NiHg8 (I4/mmm)

This crystal was modelled from NiAu8 (I4/mmm) by replacing Au by Hg.

Method
The geometry is from PBEsol (VASP, 520 eV cutoff) under symmetry constraints.

Computing times, on virtual CPUs of a shared Intel Xeon server
Method | k-points | One run
PBEsol (VASP) | 9×9×9 | 2.7 min on 4 CPUs
One run is the wall time to compute the 9-atom cell from scratch, at fixed geometry with those k-points, plus any analysis of its bands, orbitals and charges, which differs between methods.

A machine-learned potential finds that this structure, once disturbed, distorts and gains at least 84 meV per atom. The properties listed below are for a state with no moment on Ni. The density of states is a broadened average over interpolated bands, and can be 20% or more from the value at the Fermi level itself.

Structure
The crystal is tetragonal (I4/mmm). Its primitive cell in extended XYZ format, in Å:
9
Lattice="-4.8102 2.0338 -4.8102 4.8102 2.0338 4.8102 4.8102 -2.0338 -4.8102" pbc="T T T"
Ni 0 0 0
Hg 3.319 0 -3.319
Hg 1.492 2.034 -1.492
Hg 1.492 2.034 1.492
Hg -1.492 2.034 -1.492
Hg 3.145 0 0
Hg 6.475 0 0
Hg 0 0 -3.145
Hg 0 0 -6.475

Properties
Method | Formation energy (eV/atom) | Volume per atom (Å³) | Density of states at E_F (states/eV per atom)
PBEsol | 0.159 | 20.91 | 0.50

It has no band gap in PBEsol, and the states at the Fermi level are mainly Ni d and Hg s. r2SCAN in the program VASP has no result, as its relaxation didn't settle in 14 steps. The machine-learned potential MACE-MPA-0 has no result, as its cell changes shape by over a third as it relaxes.

Stability
In PBEsol it is unstable against its elements.